Computed properties of IrTi7 (I4/mmm)

This crystal was modelled from AgAl7 (Fm-3m) by replacing Al by Ti, then replacing Ag by Ir, then relaxing it anew from a structure of space group I4/mmm.

We optimised the atoms and lattice with plane-wave r2SCAN in VASP, keeping the symmetry. We then ran EV93 (VASP) on the result. For comparison we relaxed it with PBEsol (Quantum ESPRESSO) and the machine-learned potential SevenNet-l3i5.

Computing times, on virtual CPUs of a shared Intel Xeon server
Method | k-points | One run
r2SCAN (VASP) | 9×9×9 | not given
r2SCAN (GPAW) | 9×9×9 | 13 min on 8 CPUs
PBEsol (Quantum ESPRESSO) | 9×9×9 | not given
EV93 (VASP) | 9×9×9 | not given
SevenNet-l3i5 | n/a | under 1 s on 1 CPU
One run is the wall time to compute the 8-atom cell from scratch, at fixed geometry with those k-points, plus any analysis of its bands, orbitals and charges, which differs between methods.

The cell's proportions changed by 37% as it relaxed. A machine-learned potential finds that this structure, once disturbed, distorts and gains at least 11 meV per atom. EV93 is Engel and Vosko's GGA, whose exchange was fitted to atoms' potentials and not to energies. The density of states is a broadened average over interpolated bands, and can be 20% or more from the value at the Fermi level itself.

Tetragonal, I4/mmm (No. 139), with a = 4.504 Å, c = 12.902 Å
Ti 2b (0, 0, 1/2), 4e (0, 0, 0.2563), 8g (0, 1/2, 0.1153)
Ir 2a (0, 0, 0)

Property | r2SCAN | PBEsol | SevenNet-l3i5 | EV93
Formation energy (eV/atom) | −0.252 | −0.239 | −0.259 | n/a
Volume per atom (Å³) | 16.36 | 15.83 | 16.63 | n/a
Bulk modulus (GPa) | n/a | n/a | 88 | n/a
Density of states at E_F (states/eV per atom) | 1.53 | 1.71 | n/a | 1.66

It has no band gap in r2SCAN, and the states at the Fermi level are mainly Ti d. The tight-binding model GFN1-xTB has no result, as it relaxes the crystal to another structure.

At 0 K, SevenNet-l3i5 finds a vibration that is very soft or unstable.